Crystal record: HfVTi2N4 (I4/mmm)

HfVTi2N4 was built from HfZrTi2N4 (I4/mmm; itself made from TiN by substitution) by replacing Zr by V.

We optimised the atoms and lattice with plane-wave PBEsol, keeping the symmetry. We then ran the hybrid HSE06 on the result. For comparison we relaxed it with the machine-learned potential PET-OMAD-S.

Computing times, on virtual CPUs of a shared AMD EPYC server
Method | k-points | One run
PBEsol | 11×11×11 | 34 s on 1 CPU
r2SCAN | 11×11×11 | 50 s on 1 CPU
HSE06 | 9×9×9 | 41 s on 8 CPUs
PET-OMAD-S | n/a | under 1 s on 1 CPU
One run is the wall time to compute the 8-atom cell from scratch, at fixed geometry with those k-points, plus any analysis of its bands, orbitals and charges, which differs between methods.

The properties listed below are for a state without spin. A further run found that under PBEsol a magnetic state lies lower, so the missing moment comes from the set-up and isn't that functional's prediction. Bulk HfVTi2N4 was computed without spin, since parallel spins gain little or nothing in it. At its relaxed geometry under PBEsol, an antiparallel start keeps its moments and ends about 30 meV per magnetic atom lower, so the moment, gap and stability given are not the ground state's. HSE06 tends to make a metal's bands too wide and its moments too large, so a GGA is often nearer to measurement. The density of states is a broadened average over interpolated bands, and can be 20% or more from the value at the Fermi level itself.

The crystal is tetragonal (I4/mmm). Its primitive cell in POSCAR format:
HfVTi2N4
1.0
-2.1383 2.1383 4.2444
2.1383 -2.1383 4.2444
2.1383 2.1383 -4.2444
N Ti V Hf
4 2 1 1
Direct
0.5 0 0.5
0 0.5 0.5
0.7451 0.7451 0
0.2549 0.2549 0
0.75 0.25 0.5
0.25 0.75 0.5
0.5 0.5 0
0 0 0

At 0 K, PBEsol finds an imaginary vibration in a supercell of 512 atoms, which may only come from too few k-points.

Property | Method and value
Formation energy (eV/atom) | PBEsol gives −1.678, PET-OMAD-S gives −1.723
Volume per atom (Å³) | PBEsol gives 9.70, PET-OMAD-S gives 9.67
Bulk modulus (GPa) | PBEsol gives 297, PET-OMAD-S gives 263
Density of states at E_F (states/eV per atom) | PBEsol gives 0.57, HSE06 gives 0.42
Shear modulus (GPa) | PBEsol gives 176, PET-OMAD-S gives 148
Debye temperature from elasticity (K) | PBEsol gives 719, PET-OMAD-S gives 661

It has no band gap in PBEsol, and the states at the Fermi level are mainly V d and Ti d. It has none in HSE06 either. PBEsol+DMFT in the program w2dynamics has no result, as it moved more charge than its fixed density allows.